Relaxed structures: Ca4Au3Sb

In Ca4Au3Sb, one Au atom in 12 (14-fold site) was replaced by Ni, Ag or Pt. All runs used one cell of 32 atoms, in which the atoms and the lattice relaxed.

Ca4Au3Sb (I4/mmm), relaxed in r2SCAN:
{"group": "I4/mmm", "cell": {"a": 5.237, "c": 14.48}, "sites": [["Au", "2a", 0, 0, 0], ["Au", "4e", 0, 0, 0.2455], ["Ca", "8g", 0, 0.5, 0.1285], ["Sb", "2b", 0, 0, 0.5]]}

Ni substituting for Au (14-fold site) in Ca4Au3Sb (I4/mmm), 1 in 12, spin-polarized, relaxed in r2SCAN:
{"group": "I4/mmm", "cell": {"a": 7.379, "c": 28.94}, "sites": [["Au", "2b", 0, 0, 0.5], ["Au", "4d", 0, 0.5, 0.25], ["Au", "4e", 0, 0, 0.1204], ["Au", "4e", 0, 0, 0.3774], ["Au", "8g", 0, 0.5, 0.1269], ["Ca", "16m", 0.2484, 0.2484, 0.0635], ["Ca", "16m", 0.2492, 0.2492, 0.1855], ["Ni", "2a", 0, 0, 0], ["Sb", "4c", 0, 0.5, 0], ["Sb", "4e", 0, 0, 0.2506]]}

Ni substituting for Au (14-fold site) in Ca4Au3Sb (I4/mmm), 1 in 12, spin-polarized, relaxed in PBEsol:
{"group": "I4/mmm", "cell": {"a": 7.284, "c": 28.624}, "sites": [["Au", "2b", 0, 0, 0.5], ["Au", "4d", 0, 0.5, 0.25], ["Au", "4e", 0, 0, 0.1226], ["Au", "4e", 0, 0, 0.3771], ["Au", "8g", 0, 0.5, 0.1255], ["Ca", "16m", 0.2472, 0.2472, 0.0633], ["Ca", "16m", 0.2499, 0.2499, 0.1854], ["Ni", "2a", 0, 0, 0], ["Sb", "4c", 0, 0.5, 0], ["Sb", "4e", 0, 0, 0.2501]]}

Ag substituting for Au (14-fold site) in Ca4Au3Sb (I4/mmm), 1 in 12, relaxed in r2SCAN:
{"group": "I4/mmm", "cell": {"a": 7.409, "c": 29.005}, "sites": [["Ag", "2a", 0, 0, 0], ["Au", "2b", 0, 0, 0.5], ["Au", "4d", 0, 0.5, 0.25], ["Au", "4e", 0, 0, 0.1193], ["Au", "4e", 0, 0, 0.3757], ["Au", "8g", 0, 0.5, 0.1278], ["Ca", "16m", 0.2471, 0.2471, 0.4351], ["Ca", "16m", 0.2483, 0.2483, 0.1859], ["Sb", "4c", 0, 0.5, 0], ["Sb", "4e", 0, 0, 0.251]]}

Ag substituting for Au (14-fold site) in Ca4Au3Sb (I4/mmm), 1 in 12, relaxed in PBEsol:
{"group": "I4/mmm", "cell": {"a": 7.312, "c": 28.734}, "sites": [["Ag", "2a", 0, 0, 0], ["Au", "2b", 0, 0, 0.5], ["Au", "4d", 0, 0.5, 0.25], ["Au", "4e", 0, 0, 0.1212], ["Au", "4e", 0, 0, 0.3745], ["Au", "8g", 0, 0.5, 0.1265], ["Ca", "16m", 0.2471, 0.2471, 0.4351], ["Ca", "16m", 0.2484, 0.2484, 0.1859], ["Sb", "4c", 0, 0.5, 0], ["Sb", "4e", 0, 0, 0.251]]}

Pt substituting for Au (14-fold site) in Ca4Au3Sb (I4/mmm), 1 in 12, relaxed in r2SCAN:
{"group": "I4/mmm", "cell": {"a": 7.417, "c": 28.678}, "sites": [["Au", "2b", 0, 0, 0.5], ["Au", "4d", 0, 0.5, 0.25], ["Au", "4e", 0, 0, 0.1241], ["Au", "4e", 0, 0, 0.3796], ["Au", "8g", 0, 0.5, 0.126], ["Ca", "16m", 0.2435, 0.2435, 0.0621], ["Ca", "16m", 0.2491, 0.2491, 0.3149], ["Pt", "2a", 0, 0, 0], ["Sb", "4c", 0, 0.5, 0], ["Sb", "4e", 0, 0, 0.2497]]}

Pt substituting for Au (14-fold site) in Ca4Au3Sb (I4/mmm), 1 in 12, relaxed in PBEsol:
{"group": "I4/mmm", "cell": {"a": 7.31, "c": 28.479}, "sites": [["Au", "2b", 0, 0, 0.5], ["Au", "4d", 0, 0.5, 0.25], ["Au", "4e", 0, 0, 0.1252], ["Au", "4e", 0, 0, 0.3786], ["Au", "8g", 0, 0.5, 0.1252], ["Ca", "16m", 0.2444, 0.2444, 0.0625], ["Ca", "16m", 0.2488, 0.2488, 0.3148], ["Pt", "2a", 0, 0, 0], ["Sb", "4c", 0, 0.5, 0], ["Sb", "4e", 0, 0, 0.2494]]}

Pt substituting for Au (14-fold site) in Ca4Au3Sb (I4/mmm), 1 in 12, relaxed in HSE06:
{"group": "I4/mmm", "cell": {"a": 7.475, "c": 28.837}, "sites": [["Au", "2b", 0, 0, 0.5], ["Au", "4d", 0, 0.5, 0.25], ["Au", "4e", 0, 0, 0.1244], ["Au", "4e", 0, 0, 0.3797], ["Au", "8g", 0, 0.5, 0.1258], ["Ca", "16m", 0.2432, 0.2432, 0.0619], ["Ca", "16m", 0.249, 0.249, 0.3148], ["Pt", "2a", 0, 0, 0], ["Sb", "4c", 0, 0.5, 0], ["Sb", "4e", 0, 0, 0.2496]]}
